Relaxed structures: ZrVF6

In ZrVF6, every V atom was replaced by Nb or Ta. Each began in the structure of ZrVF6, and the atoms and the lattice relaxed within its symmetry.

ZrVF6 (I4/mmm), spin-polarized, relaxed in PBEsol (our DFT code):
{"group": "I4/mmm", "cell": {"a": 5.712, "c": 8.073}, "sites": [["F", "4e", 0, 0, 0.25], ["F", "8h", 0.2498, 0.2498, 0], ["V", "2b", 0, 0, 0.5], ["Zr", "2a", 0, 0, 0]]}

ZrVF6 (I4/mmm), spin-polarized, relaxed in r2SCAN+rVV10 (our DFT code):
{"group": "I4/mmm", "cell": {"a": 5.739, "c": 8.115}, "sites": [["F", "4e", 0, 0, 0.2482], ["F", "8h", 0.2481, 0.2481, 0], ["V", "2b", 0, 0, 0.5], ["Zr", "2a", 0, 0, 0]]}

ZrVF6 (I4/mmm), spin-polarized, relaxed in PBE (SIESTA):
{"group": "I4/mmm", "cell": {"a": 5.769, "c": 8.156}, "sites": [["F", "4e", 0, 0, 0.2493], ["F", "8h", 0.2491, 0.2491, 0], ["V", "2b", 0, 0, 0.5], ["Zr", "2a", 0, 0, 0]]}

ZrNbF6 (Fm-3m), relaxed in PBEsol (our DFT code):
{"group": "Fm-3m", "cell": {"a": 8.268}, "sites": [["F", "24e", 0, 0, 0.2496], ["Nb", "4b", 0, 0, 0.5], ["Zr", "4a", 0, 0, 0]]}

ZrNbF6 (Fm-3m), relaxed in r2SCAN+rVV10 (our DFT code):
{"group": "Fm-3m", "cell": {"a": 8.295}, "sites": [["F", "24e", 0, 0, 0.2485], ["Nb", "4b", 0, 0, 0.5], ["Zr", "4a", 0, 0, 0]]}

ZrTaF6 (I4/mmm), unstable to distortion according to a learned potential, relaxed in r2SCAN+rVV10 (our DFT code):
{"group": "I4/mmm", "cell": {"a": 5.853, "c": 8.279}, "sites": [["F", "4e", 0, 0, 0.2535], ["F", "8h", 0.2467, 0.2467, 0.5], ["Ta", "2b", 0, 0, 0.5], ["Zr", "2a", 0, 0, 0]]}

ZrTaF6 (I4/mmm), unstable to distortion according to a learned potential, relaxed in PBE (SIESTA):
{"group": "I4/mmm", "cell": {"a": 5.891, "c": 8.331}, "sites": [["F", "4e", 0, 0, 0.2538], ["F", "8h", 0.2463, 0.2463, 0.5], ["Ta", "2b", 0, 0, 0.5], ["Zr", "2a", 0, 0, 0]]}

ZrNbF6 (I4/mmm), held on the lattice of ZrVF6, relaxed in PBEsol (our DFT code):
{"group": "I4/mmm", "cell": {"a": 5.712, "c": 8.073}, "sites": [["F", "4e", 0, 0, 0.2503], ["F", "8h", 0.2498, 0.2498, 0.5], ["Nb", "2b", 0, 0, 0.5], ["Zr", "2a", 0, 0, 0]]}

ZrNbF6 (I4/mmm), held on the lattice of ZrVF6, relaxed in r2SCAN+rVV10 (our DFT code):
{"group": "I4/mmm", "cell": {"a": 5.739, "c": 8.115}, "sites": [["F", "4e", 0, 0, 0.2495], ["F", "8h", 0.2493, 0.2493, 0], ["Nb", "2b", 0, 0, 0.5], ["Zr", "2a", 0, 0, 0]]}

ZrNbF6 (I4/mmm), held on the lattice of ZrVF6, relaxed in PBE (SIESTA):
{"group": "I4/mmm", "cell": {"a": 5.77, "c": 8.157}, "sites": [["F", "4e", 0, 0, 0.2499], ["F", "8h", 0.2498, 0.2498, 0], ["Nb", "2b", 0, 0, 0.5], ["Zr", "2a", 0, 0, 0]]}
